Relaxed structures: KSrCO3F

In KSrCO3F, every Sr atom was replaced by Ca or Cd. Each began in the structure of KSrCO3F, and the atoms and the lattice relaxed within its symmetry.

KCdCO3F (P-6m2), unstable to distortion according to a learned potential, relaxed in PBE (VASP):
{"group": "P-6m2", "cell": {"a": 5.137, "c": 4.502}, "sites": [["C", "1b", 0, 0, 0.5], ["Cd", "1d", "1/3", "2/3", 0.5], ["F", "1c", "1/3", "2/3", 0], ["K", "1e", "2/3", "1/3", 0], ["O", "3k", 0.2916, 0.1458, 0.5]]}

KCaCO3F (P-6m2), held on the lattice of KSrCO3F, relaxed in PBE (VASP):
{"group": "P-6m2", "cell": {"a": 5.327, "c": 4.766}, "sites": [["C", "1b", 0, 0, 0.5], ["Ca", "1d", "1/3", "2/3", 0.5], ["F", "1c", "1/3", "2/3", 0], ["K", "1e", "2/3", "1/3", 0], ["O", "3k", 0.2826, 0.1413, 0.5]]}
